Relaxed structures: InGa3Se3S

One point defect at a time was put into InGa3Se3S: S vacancy; Se vacancy (site 1 of 3). The perfect cell has 32 atoms. Its lattice was held, and the atoms relaxed.

A neutral S vacancy in InGa3Se3S (P3m1), 32-atom cell, relaxed in PBE+D3(BJ) (VASP):
{"group": "P3m1", "cell": {"a": 7.572, "c": 15.969}, "sites": [["Ga", "1a", 0, 0, 0.4191], ["Ga", "1a", 0, 0, 0.5721], ["Ga", "1c", "2/3", "1/3", 0.0965], ["Ga", "3d", 0.1594, 0.3188, 0.0963], ["Ga", "3d", 0.5004, 0.0008, 0.4171], ["Ga", "3d", 0.5005, 0.001, 0.5704], ["In", "1c", "2/3", "1/3", 0.9323], ["In", "3d", 0.1651, 0.3303, 0.9293], ["S", "3d", 0.0015, 0.5007, 0.1566], ["Se", "1a", 0, 0, 0.8374], ["Se", "1b", "1/3", "2/3", 0.3447], ["Se", "1b", "1/3", "2/3", 0.6434], ["Se", "3d", 0.331, 0.1655, 0.3438], ["Se", "3d", 0.3343, 0.1671, 0.6446], ["Se", "3d", 0.5008, 0.0016, 0.8414]]}

A neutral Se vacancy (site 1 of 3) in InGa3Se3S (P3m1), 32-atom cell, relaxed in PBE+D3(BJ) (VASP):
{"group": "P3m1", "cell": {"a": 7.572, "c": 15.969}, "sites": [["Ga", "1a", 0, 0, 0.4202], ["Ga", "1a", 0, 0, 0.5734], ["Ga", "1c", "2/3", "1/3", 0.0914], ["Ga", "3d", 0.1641, 0.3282, 0.0897], ["Ga", "3d", 0.5007, 0.0015, 0.5749], ["Ga", "3d", 0.5008, 0.0016, 0.4217], ["In", "1c", "2/3", "1/3", 0.9278], ["In", "3d", 0.1468, 0.2935, 0.9232], ["S", "1a", 0, 0, 0.1574], ["S", "3d", 0.001, 0.5005, 0.152], ["Se", "1b", "1/3", "2/3", 0.3493], ["Se", "1b", "1/3", "2/3", 0.647], ["Se", "3d", 0.003, 0.5015, 0.8402], ["Se", "3d", 0.3312, 0.1656, 0.6488], ["Se", "3d", 0.334, 0.167, 0.3474]]}
